Relaxed structures: SnSi7

In SnSi7, every Sn atom was replaced by C, Ge or Pb. Each began in the structure of SnSi7, and the atoms and the lattice relaxed within its symmetry.

PbSi7 (R3m), relaxed in PBEsol:
{"group": "R3m", "cell": {"a": 3.943, "c": 39.144}, "sites": [["Pb", "3a", 0, 0, 0.8733], ["Si", "3a", 0, 0, 0.0604], ["Si", "3a", 0, 0, 0.1206], ["Si", "3a", 0, 0, 0.315], ["Si", "3a", 0, 0, 0.3753], ["Si", "3a", 0, 0, 0.5701], ["Si", "3a", 0, 0, 0.6296], ["Si", "3a", 0, 0, 0.8056]]}

GeSi7 (R3m), held on the lattice of SnSi7, relaxed in PBEsol:
{"group": "R3m", "cell": {"a": 3.93, "c": 38.733}, "sites": [["Ge", "3a", 0, 0, 0.125], ["Si", "3a", 0, 0, 0.1884], ["Si", "3a", 0, 0, 0.3745], ["Si", "3a", 0, 0, 0.4364], ["Si", "3a", 0, 0, 0.6251], ["Si", "3a", 0, 0, 0.6872], ["Si", "3a", 0, 0, 0.8757], ["Si", "3a", 0, 0, 0.9378]]}

GeSi7 (R3m), held on the lattice of SnSi7, relaxed in r2SCAN:
{"group": "R3m", "cell": {"a": 3.945, "c": 38.801}, "sites": [["Ge", "3a", 0, 0, 0.1249], ["Si", "3a", 0, 0, 0.1884], ["Si", "3a", 0, 0, 0.3745], ["Si", "3a", 0, 0, 0.4365], ["Si", "3a", 0, 0, 0.6251], ["Si", "3a", 0, 0, 0.6872], ["Si", "3a", 0, 0, 0.8756], ["Si", "3a", 0, 0, 0.9378]]}
